Computed properties of Pb4CdSe2Te3 (R3m)

The starting structure is that of PbTe (Fm-3m), with 2/5 of the Te replaced by Se and 1/5 of the Pb replaced by Cd in one ordered arrangement.

How was it computed?
The geometry is from HSE06 (VASP, 450 eV cutoff) under symmetry constraints. Values from r2SCAN (VASP) and the machine-learned potential MACE-MPA-0 follow a separate relaxation.

Computing times, on virtual CPUs of a shared Intel Xeon server
Method | k-points | One run
HSE06 (VASP) | 3×3×3 | 5.5 min on 16 CPUs
r2SCAN (VASP) | 7×7×7 | 4.6 min on 4 CPUs
M06-HF (VASP) | 4×4×4 | 57 min on 16 CPUs
MACE-MPA-0 | n/a | under 1 s on 1 CPU
One run is the wall time to compute the 10-atom cell from scratch, at fixed geometry with those k-points, plus any analysis of its bands, orbitals and charges, which differs between methods. Semilocal runs correct the energies, forces and stresses of HSE06 (VASP) for a coarse k-mesh, and a single run's time leaves them out.

Spin-orbit coupling is left out of the properties listed below, though the crystal holds Pb and Te. The HSE06 k-mesh is coarse, which can put its gap about 0.1 eV off. A review of the runs doubts the band gap from GAM (VASP), as the k-points may have missed a band edge, or a crossing of bands.

Where are the atoms?
The crystal is trigonal (R3m). Its primitive cell in POSCAR format:
Pb4CdSe2Te3
1.0
2.2225 3.8496 0
-2.2225 3.8496 0
0 -2.5664 18.1014
Se Cd Te Pb
2 1 3 4
Direct
0.003 0.003 0.0089
0.7954 0.7954 0.3863
0.1009 0.1009 0.3028
0.6019 0.6019 0.8056
0.1968 0.1968 0.5904
0.4045 0.4045 0.2136
0.3042 0.3042 0.9125
0.8988 0.8988 0.6964
0.4936 0.4936 0.4808
0.7009 0.7009 0.1028

What does the calculation predict?
Band gap (eV): HSE06 gives 1.04, r2SCAN gives 0.87
Formation energy (eV/atom): HSE06 gives −0.501, r2SCAN gives −0.546, MACE-MPA-0 gives −0.454
Volume per atom (Å³): HSE06 gives 30.97, r2SCAN gives 31.21, MACE-MPA-0 gives 31.84
Bulk modulus (GPa): MACE-MPA-0 gives 41

In HSE06 the gap is indirect; the valence edge is mainly Te p and Pb s. M06-HF typically makes a semiconductor's gap 4.5 eV too wide. The hybrid M06-HF in the program VASP disagrees on the band gap, giving 5.97 eV. GAM in the program VASP disagrees on the volume per atom, giving 36.83 Å³. mBJ in the program VASP has no result, as it failed a test of convergence.

What is known of its stability?
At 0 K, MACE-MPA-0 finds no imaginary vibration in a supercell of 40 atoms.